Pt8GeSi7 (Cm)

Pt8GeSi7 was modelled from Ni8GeSi7 (Cm; itself made from NiSi by substitution) by replacing Ni by Pt.

Structure relaxed by PBE in the program VASP. Relaxed separately: the machine-learned potential MACE-MPA-0.

Computing times, on virtual CPUs of a shared server
Method | k-points | One run
PBE (VASP) | 5×5×6 | 72 s on 16 CPUs
r2SCAN (VASP) | 5×5×6 | 5.3 min on 12 CPUs
MACE-MPA-0 | n/a | under 1 s on 1 CPU
One run is the wall time to compute the 16-atom cell from scratch, at fixed geometry with those k-points, plus any analysis of its bands, orbitals and charges, which differs between methods.

The density of states is a broadened average over interpolated bands, and can be 20% or more from the value at the Fermi level itself.

The crystal is monoclinic (Cm). Its primitive cell in POSCAR format:
Pt8GeSi7
1.0
6.021 -3.6404 0.0058
6.021 3.6404 0.0058
0.0052 0 5.6819
Si Pt Ge
7 8 1
Direct
0.334 0.334 0.1789
0.168 0.6656 0.8202
0.1668 0.1668 0.6817
0.3336 0.8343 0.3201
0.6656 0.168 0.8202
0.6668 0.6668 0.6775
0.8343 0.3336 0.3201
0.0311 0.5243 0.5089
0.4726 0.4726 0.4908
0.9776 0.4608 0.0025
0.5281 0.5281 0.9902
0.5243 0.0311 0.5089
0.9769 0.9769 0.5013
0.4608 0.9776 0.0025
0.0283 0.0283 0.9948
0.8311 0.8311 0.1814

Property | Method and value
Formation energy (eV/atom) | PBE gives −0.640, MACE-MPA-0 gives −0.663
Volume per atom (Å³) | PBE gives 15.57, MACE-MPA-0 gives 15.38
Bulk modulus (GPa) | MACE-MPA-0 gives 187
Density of states within 0.4 eV of E_F (states/eV per atom) | PBE gives 0.26

It has no band gap in PBE, and the states at the Fermi level are mainly Pt d.

At 0 K, MACE-MPA-0 finds no imaginary vibration in a supercell of 32 atoms.